Computed properties of CsKMgPb (P21/m)

The starting structure is a calculated one from the Open Quantum Materials Database.

How was it computed?
VASP relaxed the cell in r2SCAN, with PBE PAW potentials (Mg, K_sv, Cs_sv, Pb_d), a 450 eV cutoff, Gaussian smearing of 0.1 eV. A copy was also relaxed with PBEsol (VASP) and the machine-learned potential PET-OMAD-S.

Computing times, on virtual CPUs of a shared AMD EPYC server
Method | k-points | One run
r2SCAN (VASP) | 4×4×4 | 4.5 min on 2 CPUs
PBEsol (VASP) | 4×4×4 | 2.9 min on 1 CPU
SCAN (VASP) | 4×4×4 | 2.7 min on 6 CPUs
HSE06 (VASP) | 6×6×6 | 39 min on 16 CPUs
PET-OMAD-S | n/a | under 1 s on 1 CPU
One run is the wall time to compute the 8-atom cell from scratch, at fixed geometry with those k-points, plus any analysis of its bands, orbitals and charges, which differs between methods. HSE06 (VASP) takes its exact exchange from every second k-point along each axis.

Spin-orbit coupling is left out of the properties listed below, though the crystal holds Pb.

Where are the atoms?
data_CsKMgPb
_symmetry_space_group_name_H-M 'P21/m'
_symmetry_Int_Tables_number 11
_cell_length_a 7.129
_cell_length_b 6.661
_cell_length_c 7.76
_cell_angle_alpha 90
_cell_angle_beta 105.78
_cell_angle_gamma 90
loop_
_atom_site_label
_atom_site_fract_x
_atom_site_fract_y
_atom_site_fract_z
Mg1 0 0 0
K1 0.1949 0.25 0.5127
Cs1 0.5526 0.25 0.1923
Pb1 0.2255 0.75 0.2728

What does the calculation predict?
Property | Method and value
Band gap (eV) | r2SCAN gives 0.34, PBEsol gives 0.06
Formation energy (eV/atom) | r2SCAN gives −0.241, PBEsol gives −0.136, PET-OMAD-S gives −0.142
Volume per atom (Å³) | r2SCAN gives 44.32, PBEsol gives 42.73, PET-OMAD-S gives 42.85
Bulk modulus (GPa) | r2SCAN gives 12, PBEsol gives 11, PET-OMAD-S gives 10
Shear modulus (GPa) | r2SCAN gives 6, PBEsol gives 6, PET-OMAD-S gives 6

In r2SCAN the gap is indirect; the valence edge is mainly Pb p. r2SCAN-L in the program VASP has no result, as it failed a test of convergence.

What is known of its stability?
At 0 K, PET-OMAD-S finds no imaginary vibration in a supercell of 64 atoms.